Li4ScCo3O8 (R-3m)

The starting structure is that of Li4BiNi3O8 (R-3m), with Ni replaced by Co, and Bi replaced by Sc.

VASP relaxed the atoms and the lattice in PBE+U, with PBE PAW potentials (Li_sv, O, Sc_sv, Co), a 520 eV cutoff, Gaussian smearing of 0.05 eV, U = 3.32 eV on Co d and 5×5×5 k-points along the computed cell's own vectors. r2SCAN was run once at that geometry, with no U, from the same starting spins. The spins are collinear and spin–orbit coupling is left out, so no moment has an orbital part. An atom's moment is the part within a sphere round it, so the atoms' moments needn't add up to the cell's.

Computing times, on virtual CPUs of a shared server
Method | k-points | Work | Runs | Total CPU time
PBE+U (VASP) | 5×5×5 | 1 cell of 16 atoms, relaxed | 14 | 4.6 h
r2SCAN (VASP) | 5×5×5 | 1 cell of 16 atoms, fixed geometry | 1 | 14 min
A total includes any relaxation, mostly from another method's geometry, and further runs for band edges, spin states, other properties or references, whose cells and meshes can differ.

The PBE+U formation energy is against the pure elements, each relaxed by the same method but with no U on Co. It includes the fitted corrections of Wang et al. (2021) that the Materials Project uses: −0.687 eV for each O and −1.638 eV for each Co. In a test on known compounds, such values lay typically 0.05 eV per atom from measured enthalpies, and over 0.18 in one case of ten. It doesn't show whether the crystal is stable against other compounds.

The crystal is trigonal (R-3m). Its 16-atom cell in fractional coordinates:
a, b, c = 5.86, 5.86, 5.86 Å; α, β, γ = 58.97°, 58.97°, 58.97°
Li 0 0.5 0
Li 0 0 0.5
Li 0.5 0 0
Li 0.5 0.5 0.5
O 0.2517 0.7253 0.2517
O 0.2517 0.2517 0.7253
O 0.7253 0.2517 0.2517
O 0.7374 0.7374 0.7374
O 0.2626 0.2626 0.2626
O 0.2747 0.7483 0.7483
O 0.7483 0.7483 0.2747
O 0.7483 0.2747 0.7483
Sc 0 0 0
Co 0 0.5 0.5
Co 0.5 0.5 0
Co 0.5 0 0.5

Spin moments in μB, in the same order of atoms:
PBE+U: 0.00 0.00 0.00 0.00 0.00 0.00 0.00 0.00 0.00 0.00 0.00 0.00 0.00 0.00 0.00 0.00
r2SCAN: 0.00 0.00 0.00 0.00 0.00 0.00 0.00 0.00 0.00 0.00 0.00 0.00 0.00 0.00 0.00 0.00

Net spin moment of the 16-atom cell: PBE+U gives 0.00 μB, r2SCAN gives 0.00 μB
Formation energy: PBE+U gives −2.119 eV/atom
Volume: PBE+U gives 8.69 Å³ per atom

In PBE+U the state given has no atom with a moment of 0.1 μB or more, and a gap at the computed k-points. Its spins started with sizes of 0.6 μB on Co. The crystal was first relaxed from a start with parallel spins, and one other pattern of signs was then tried at that geometry. That ended with much the same moments as the first. An order that wasn't tried may lie lower. The same was done from high starting moments on Co, which ended 94 meV per atom higher, with up to 3.1 μB on Co. The relaxation kept the symmetry of the atoms and their starting spins. Any distortions of under 0.02 Å were then averaged out.